Relaxed structures: Si4C3Ge

In Si4C3Ge, one C atom in 12 was replaced by B, N or P. All runs used one cell of 32 atoms, in which the atoms and the lattice relaxed.

B substituting for C in Si4C3Ge (P-43m), 1 in 12, relaxed in PBE (GPAW):
{"group": "I-42m", "cell": {"a": 9.361, "c": 9.548}, "sites": [["B", "2a", 0, 0, 0], ["C", "2b", 0, 0, 0.5], ["C", "4c", 0, 0.5, 0], ["C", "16j", 0.0004, 0.253, 0.2548], ["Ge", "8i", 0.2462, 0.2462, 0.9993], ["Si", "8i", 0.1145, 0.1145, 0.1481], ["Si", "8i", 0.115, 0.115, 0.6355], ["Si", "16j", 0.1108, 0.3864, 0.8646]]}

N substituting for C in Si4C3Ge (P-43m), 1 in 12, relaxed in PBE (GPAW):
{"group": "I-42m", "cell": {"a": 9.361, "c": 9.42}, "sites": [["C", "2b", 0, 0, 0.5], ["C", "4c", 0, 0.5, 0], ["C", "16j", 0.0005, 0.2495, 0.7498], ["Ge", "8i", 0.2483, 0.2483, 0.9992], ["N", "2a", 0, 0, 0], ["Si", "8i", 0.1135, 0.1135, 0.1404], ["Si", "8i", 0.1137, 0.1137, 0.6365], ["Si", "16j", 0.1124, 0.387, 0.8631]]}

P substituting for C in Si4C3Ge (P-43m), 1 in 12, relaxed in PBE (GPAW):
{"group": "I-42m", "cell": {"a": 9.466, "c": 9.548}, "sites": [["C", "2b", 0, 0, 0.5], ["C", "4c", 0, 0.5, 0], ["C", "16j", 0.0009, 0.2548, 0.257], ["Ge", "8i", 0.2494, 0.2494, 0.9982], ["P", "2a", 0, 0, 0], ["Si", "8i", 0.1127, 0.1127, 0.633], ["Si", "8i", 0.128, 0.128, 0.1601], ["Si", "16j", 0.1085, 0.3868, 0.8654]]}
